Zr4TaC5 (R-3m)

Zr4TaC5 was derived from Zr4MoC5 (R-3m) by replacing Mo by Ta.

We optimised the atoms and lattice with plane-wave PBE in VASP, keeping the symmetry. For comparison we relaxed it with the machine-learned potential SevenNet-l3i5.

Computing times, on virtual CPUs of a shared server
Method | k-points | One run
PBE (VASP) | 10×10×10 | 3.1 min on 2 CPUs
LAK (VASP) | 10×10×10 | 2.8 min on 8 CPUs
SevenNet-l3i5 | n/a | under 1 s on 1 CPU
One run is the wall time to compute the 10-atom cell from scratch, at fixed geometry with those k-points, plus any analysis of its bands, orbitals and charges, which differs between methods.

The density of states is a broadened average over interpolated bands, and can be 20% or more from the value at the Fermi level itself. The formation energy's elemental references include diamond-cubic C.

The crystal is trigonal (R-3m). Its primitive cell in POSCAR format:
Zr4TaC5
1.0
1.6462 2.8514 0
-1.6462 2.8514 0
0 -1.9009 13.4727
C Zr Ta
5 4 1
Direct
0.5988 0.5988 0.7963
0 0 0
0.4012 0.4012 0.2037
0.1974 0.1974 0.5921
0.8026 0.8026 0.4079
0.101 0.101 0.3031
0.7004 0.7004 0.1011
0.2996 0.2996 0.8989
0.899 0.899 0.6969
0.5 0.5 0.5

Method | Formation energy (eV/atom) | Volume per atom (Å³) | Bulk modulus (GPa) | Density of states at E_F (states/eV per atom)
PBE | −0.886 | 12.65 | n/a | 0.23
SevenNet-l3i5 | −0.842 | 12.76 | 235 | n/a

It has no band gap in PBE, and the states at the Fermi level are mainly C p, Zr d and Ta d.

At 0 K, SevenNet-l3i5 finds no imaginary vibration in a supercell of 40 atoms.